Computed properties of HfMoWN3 (Imm2)

HfMoWN3 was derived from ZrMoCrN3 (Imm2; itself made from Zr2CrN3 by substitution) by replacing Cr by W, then replacing Zr by Hf.

r2SCAN: meta-GGA DFT (our DFT code), gave the structure
HSE06: hybrid DFT (our DFT code), at the r2SCAN geometry
PBEsol: plane-wave DFT (our DFT code), relaxed for itself
PET-MAD-S 1.6: machine-learned potential, relaxed for itself

Computing times, on virtual CPUs of a shared Intel Xeon server
Method | k-points | One run
r2SCAN (our DFT code) | 12×12×12 | 2.5 min on 2 CPUs
r2SCAN (VASP) | 12×12×12 | not given
PBEsol (our DFT code) | 12×12×12 | 2.3 min on 1 CPU
MS0 (VASP) | 12×12×12 | not given
r2SCAN+SOC (our DFT code) | 12×12×12 | 10 min on 2 CPUs
HSE06 (our DFT code) | 10×10×10 | 7.9 min on 8 CPUs
PET-MAD-S 1.6 | n/a | under 1 s on 1 CPU
PBEsol+DMFT (w2dynamics) | 12×12×12 | not given
One run is the wall time to compute the 6-atom cell from scratch, at fixed geometry with those k-points, plus any analysis of its bands, orbitals and charges, which differs between methods. DMFT's k-points and times are for primitive cells, which can have fewer atoms, and one run covers its bands and all the iterations of its loop.

A machine-learned potential finds that this structure, once disturbed, distorts and gains at least 184 meV per atom. HSE06 tends to make a metal's bands too wide and its moments too large, so a GGA is often nearer to measurement. The density of states is a broadened average over interpolated bands, and can be 20% or more from the value at the Fermi level itself. The k-mesh alone can make changes of about 3% in the density of states, so its trend here is hardly resolved.

The crystal is orthorhombic, Imm2 (No. 44), with a = 2.901 Å, b = 3.905 Å, c = 11.830 Å. Its sites are N 2b (0, 1/2, 0.0036), 2a (0, 0, 0.1710), 2a (0, 0, 0.8249); W 2a (0, 0, 0.0052); Hf 2a (0, 0, 0.3435); Mo 2a (0, 0, 0.6518).

Method | Formation energy (eV/atom) | Volume per atom (Å³) | Density of states at E_F (states/eV per atom)
r2SCAN | −0.538 | 11.17 | 0.50
HSE06 | n/a | n/a | 0.38
PBEsol | −0.589 | 10.98 | 0.50
PET-MAD-S 1.6 | −0.613 | 11.18 | n/a

It has no band gap in r2SCAN, and the states at the Fermi level are mainly Mo d and W d. It has none in HSE06 either. In VASP, r2SCAN gives a formation energy of −0.586 eV/atom. Dynamical mean-field theory (PBEsol+DMFT in w2dynamics; U = 3.7 eV and J = 0.53 eV on Mo d; a static U of 6 eV on N p) describes the paramagnet at 600 K. Such results depend on U and J, and some true Mott insulators stay metals. The paramagnet is a Fermi liquid. It has a mass enhancement of 1.1 and no large unscreened d moment.

At 0 K, PET-MAD-S 1.6 finds it unstable, with imaginary vibration at the zone centre (down to 278i cm⁻¹).